W3Ta2NbAl2 (Pm)

This crystal was built from W3Mo3Al2 (Pmm2) by replacing 66.7% of the Mo by Ta in an ordered pattern, then replacing Mo by Nb.

How was it computed?
Our DFT code relaxed the cell in r2SCAN, with our DFT code's soft PAW datasets, plane waves to 500 eV, Gaussian smearing of 0.1 eV. That geometry also served for RPA@r2SCAN (VASP). A copy was also relaxed with the hybrid HSE06 (our DFT code) and the machine-learned potential PET-OMat-S.

Computing times, on virtual CPUs of a shared Intel Xeon server
Method | k-points | One run
r2SCAN (our DFT code) | 7×7×7 | 2.7 min on 1 CPU
r2SCAN (VASP) | 7×7×7 | not given
rSCAN (VASP) | 7×7×7 | not given
HSE06 (our DFT code) | 6×6×6 | 2.1 min on 4 CPUs
HSE12s (our DFT code) | 6×6×6 | 3.3 min on 4 CPUs
RPA@r2SCAN (VASP) | n/a | not given
PET-OMat-S | n/a | under 1 s on 1 CPU
PBEsol+DMFT (w2dynamics) | 8×8×8 | not given
One run is the wall time to compute the 8-atom cell from scratch, at fixed geometry with those k-points, plus any analysis of its bands, orbitals and charges, which differs between methods. The RPA's time for a cell covers about twenty starts of its program, on the primitive cell and several k-meshes, which count as one run. DMFT's k-points and times are for primitive cells, which can have fewer atoms, and one run covers its bands and all the iterations of its loop.

The RPA's numerical error is about 5 meV per atom in a crystal with a clear gap and 15 in one without, or at times three times that, so it doesn't resolve smaller differences. HSE06 tends to make a metal's bands too wide and its moments too large, so a GGA is often nearer to measurement. The density of states is a broadened average over interpolated bands, and can be 20% or more from the value at the Fermi level itself.

Where are the atoms?
The crystal is monoclinic (Pm). Its primitive cell in extended XYZ format, in Å:
8
Lattice="5.0375 0 -0.0077 0 5.0871 0 -0.0077 0 5.08" pbc="T T T"
Al 5.03 2.544 1.258
Al 2.518 0 3.814
Ta -0.003 0 2.532
Ta 1.259 2.544 3.827
Nb 3.765 2.544 3.796
W 0.003 0 5.08
W 2.512 1.273 1.256
W 2.512 3.814 1.256

What does the calculation predict?
Property | r2SCAN | HSE06 | RPA@r2SCAN | PET-OMat-S
Formation energy (eV/atom) | −0.146 | −0.140 | −0.108 | −0.107
Volume per atom (Å³) | 16.27 | 16.21 | n/a | 16.59
Bulk modulus (GPa) | n/a | n/a | n/a | 199
Density of states at E_F (states/eV per atom) | 0.87 | 0.68 | n/a | n/a

It has no band gap in r2SCAN, and the states at the Fermi level are mainly W d and Ta d. It has none in HSE06 or HSE12s either. Dynamical mean-field theory (PBEsol+DMFT in w2dynamics; U = 3 eV and J = 0.48 eV on Nb d) describes the paramagnet at 600 K. Such results depend on U and J. The paramagnet is a Fermi liquid. It has a mass enhancement of 1.0 and no large unscreened d moment.

What is known of its stability?
At 0 K, PET-OMat-S finds no imaginary vibration in a supercell of 64 atoms.